Relaxed structures: In3AlN2P2

One point defect at a time was put into In3AlN2P2: P-on-Al antisite; In vacancy (site 2 of 2). The perfect cell has 32 atoms. Its lattice was held, and the atoms relaxed.

A neutral P-on-Al antisite in In3AlN2P2 (Pmm2), 32-atom cell, relaxed in r2SCAN (VASP):
32
Lattice="-7.3849 0 -5.29 7.3849 0 -5.29 0 -7.6556 5.29" pbc="T T T"
N -0.301 0 -8.997
P 1.281 0 -8.353
Al -2.057 0 -8.108
P 1.791 -1.628 -6.882
P -1.864 -1.833 -6.713
In -0.038 -5.635 -5.075
In 0.029 -1.829 -5.096
In 3.639 -1.842 -5.091
In -3.624 -1.796 -4.934
N -3.725 -3.861 -4.036
N 3.66 -3.795 -4.036
N 0.01 -3.74 -4
N -2.997 0 -3.97
N 0.219 0 -3.766
N 3.62 0 -3.766
Al -1.519 0 -2.918
In -5.536 -3.839 -2.798
In -1.867 -3.816 -2.835
In 1.849 -3.817 -2.798
In 5.518 -3.84 -2.835
Al 1.9 0 -2.839
P 1.791 -6.028 -1.592
P 5.523 -5.886 -1.409
P -1.864 -5.823 -1.423
P -1.862 -1.77 -1.409
P -5.488 -5.862 -1.309
P 1.897 -1.794 -1.309
In 0.029 -5.827 0.195
In 3.639 -5.814 0.199
In -0.038 -2.021 0.215
In -3.624 -5.86 0.356
N 0.01 -3.916 1.29

A neutral P-on-Al antisite in In3AlN2P2 (Pmm2), 32-atom cell, relaxed in PBEsol (VASP):
32
Lattice="-7.3469 0 -5.2856 7.3469 0 -5.2856 0 -7.6299 5.2856" pbc="T T T"
N -0.299 0 -9.01
P 1.298 0 -8.37
Al -2.045 0 -8.115
P 1.8 -1.612 -6.888
P -1.855 -1.823 -6.7
In -0.044 -5.624 -5.062
In 0.044 -1.828 -5.098
In 3.618 -1.842 -5.077
In -3.61 -1.8 -4.921
N -3.706 -3.848 -4.023
N 3.641 -3.782 -4.023
N 0.011 -3.728 -3.995
N -3.027 0 -3.943
N 0.217 0 -3.782
N 3.601 0 -3.773
Al -1.513 0 -2.928
In -5.512 -3.826 -2.787
In -1.854 -3.803 -2.826
In 1.834 -3.805 -2.787
In 5.493 -3.827 -2.826
Al 1.89 0 -2.846
P 1.8 -6.018 -1.603
P 5.487 -5.87 -1.409
P -1.855 -5.807 -1.414
P -1.86 -1.76 -1.409
P -5.461 -5.845 -1.304
P 1.886 -1.786 -1.304
In 0.044 -5.802 0.187
In 3.618 -5.788 0.208
In -0.044 -2.006 0.223
In -3.61 -5.831 0.365
N 0.011 -3.903 1.29

A neutral In vacancy (site 2 of 2) in In3AlN2P2 (Pmm2), 32-atom cell, relaxed in r2SCAN (VASP):
{"group": "Fmm2", "cell": {"a": 14.77, "b": 15.311, "c": 10.58}, "sites": [["Al", "8b", 0.25, 0.25, 0.0969], ["Al", "8c", 0, 0.2426, 0.6005], ["In", "4a", 0, 0, 0.115], ["In", "8d", 0.2464, 0, 0.1115], ["In", "16e", 0.1181, 0.1263, 0.8946], ["In", "16e", 0.1249, 0.1236, 0.4062], ["N", "8d", 0.121, 0, 0.9977], ["N", "8d", 0.14, 0, 0.491], ["N", "16e", 0.1237, 0.2498, 0.0193], ["P", "8c", 0, 0.1076, 0.7205], ["P", "8c", 0, 0.1388, 0.2448], ["P", "16e", 0.2495, 0.1351, 0.7421]]}

A neutral In vacancy (site 2 of 2) in In3AlN2P2 (Pmm2), 32-atom cell, relaxed in PBEsol (VASP):
{"group": "Fmm2", "cell": {"a": 14.694, "b": 15.26, "c": 10.571}, "sites": [["Al", "8b", 0.25, 0.25, 0.0949], ["Al", "8c", 0, 0.2404, 0.599], ["In", "4a", 0, 0, 0.1166], ["In", "8d", 0.2467, 0, 0.1124], ["In", "16e", 0.1164, 0.1259, 0.8947], ["In", "16e", 0.1252, 0.1229, 0.4063], ["N", "8d", 0.1212, 0, 0.9988], ["N", "8d", 0.1365, 0, 0.496], ["N", "16e", 0.1234, 0.25, 0.5185], ["P", "8c", 0, 0.0993, 0.7163], ["P", "8c", 0, 0.1403, 0.2448], ["P", "16e", 0.2488, 0.1355, 0.7427]]}
